Relaxed structures: LaHg2Tl

In LaHg2Tl, every Tl atom was replaced by Al, Zn or Cd. Each began in the structure of LaHg2Tl, and the atoms and the lattice relaxed within its symmetry.

LaHg2Tl (Fm-3m), relaxed in BLYP (Quantum ESPRESSO):
{"group": "Fm-3m", "cell": {"a": 7.82}, "sites": [["Hg", "8c", 0.25, 0.25, 0.25], ["La", "4b", 0, 0, 0.5], ["Tl", "4a", 0, 0, 0]]}

LaHg2Tl (Fm-3m), relaxed in LDA (CP2K):
{"group": "Fm-3m", "cell": {"a": 7.372}, "sites": [["Hg", "8c", 0.25, 0.25, 0.25], ["La", "4b", 0, 0, 0.5], ["Tl", "4a", 0, 0, 0]]}

LaHg2Al (Fm-3m), relaxed in BLYP (Quantum ESPRESSO):
{"group": "Fm-3m", "cell": {"a": 7.572}, "sites": [["Al", "4a", 0, 0, 0], ["Hg", "8c", 0.25, 0.25, 0.25], ["La", "4b", 0, 0, 0.5]]}

LaHg2Al (Fm-3m), relaxed in r2SCAN (VASP):
{"group": "Fm-3m", "cell": {"a": 7.312}, "sites": [["Al", "4a", 0, 0, 0], ["Hg", "8c", 0.25, 0.25, 0.25], ["La", "4b", 0, 0, 0.5]]}

LaHg2Al (Fm-3m), relaxed in LDA (CP2K):
{"group": "Fm-3m", "cell": {"a": 7.183}, "sites": [["Al", "4a", 0, 0, 0], ["Hg", "8c", 0.25, 0.25, 0.25], ["La", "4b", 0, 0, 0.5]]}

LaHg2Zn (Fm-3m), relaxed in BLYP (Quantum ESPRESSO):
{"group": "Fm-3m", "cell": {"a": 7.552}, "sites": [["Hg", "8c", 0.25, 0.25, 0.25], ["La", "4b", 0, 0, 0.5], ["Zn", "4a", 0, 0, 0]]}

LaHg2Zn (Fm-3m), relaxed in LDA (CP2K):
{"group": "Fm-3m", "cell": {"a": 7.128}, "sites": [["Hg", "8c", 0.25, 0.25, 0.25], ["La", "4b", 0, 0, 0.5], ["Zn", "4a", 0, 0, 0]]}

LaHg2Cd (Fm-3m), relaxed in PBEsol (VASP):
{"group": "Fm-3m", "cell": {"a": 7.294}, "sites": [["Cd", "4a", 0, 0, 0], ["Hg", "8c", 0.25, 0.25, 0.25], ["La", "4b", 0, 0, 0.5]]}

LaHg2Cd (Fm-3m), relaxed in BLYP (Quantum ESPRESSO):
{"group": "Fm-3m", "cell": {"a": 7.656}, "sites": [["Cd", "4a", 0, 0, 0], ["Hg", "8c", 0.25, 0.25, 0.25], ["La", "4b", 0, 0, 0.5]]}

LaHg2Cd (Fm-3m), relaxed in r2SCAN (VASP):
{"group": "Fm-3m", "cell": {"a": 7.391}, "sites": [["Cd", "4a", 0, 0, 0], ["Hg", "8c", 0.25, 0.25, 0.25], ["La", "4b", 0, 0, 0.5]]}

LaHg2Cd (Fm-3m), relaxed in LDA (CP2K):
{"group": "Fm-3m", "cell": {"a": 7.241}, "sites": [["Cd", "4a", 0, 0, 0], ["Hg", "8c", 0.25, 0.25, 0.25], ["La", "4b", 0, 0, 0.5]]}

LaHg2Cd (Fm-3m), held on the lattice of LaHg2Tl, relaxed in PBEsol (VASP):
{"group": "Fm-3m", "cell": {"a": 7.427}, "sites": [["Cd", "4a", 0, 0, 0], ["Hg", "8c", 0.25, 0.25, 0.25], ["La", "4b", 0, 0, 0.5]]}

LaHg2Cd (Fm-3m), held on the lattice of LaHg2Tl, relaxed in BLYP (Quantum ESPRESSO):
{"group": "Fm-3m", "cell": {"a": 7.82}, "sites": [["Cd", "4a", 0, 0, 0], ["Hg", "8c", 0.25, 0.25, 0.25], ["La", "4b", 0, 0, 0.5]]}

LaHg2Cd (Fm-3m), held on the lattice of LaHg2Tl, relaxed in r2SCAN (VASP):
{"group": "Fm-3m", "cell": {"a": 7.537}, "sites": [["Cd", "4a", 0, 0, 0], ["Hg", "8c", 0.25, 0.25, 0.25], ["La", "4b", 0, 0, 0.5]]}

LaHg2Cd (Fm-3m), held on the lattice of LaHg2Tl, relaxed in LDA (CP2K):
{"group": "Fm-3m", "cell": {"a": 7.372}, "sites": [["Cd", "4a", 0, 0, 0], ["Hg", "8c", 0.25, 0.25, 0.25], ["La", "4b", 0, 0, 0.5]]}
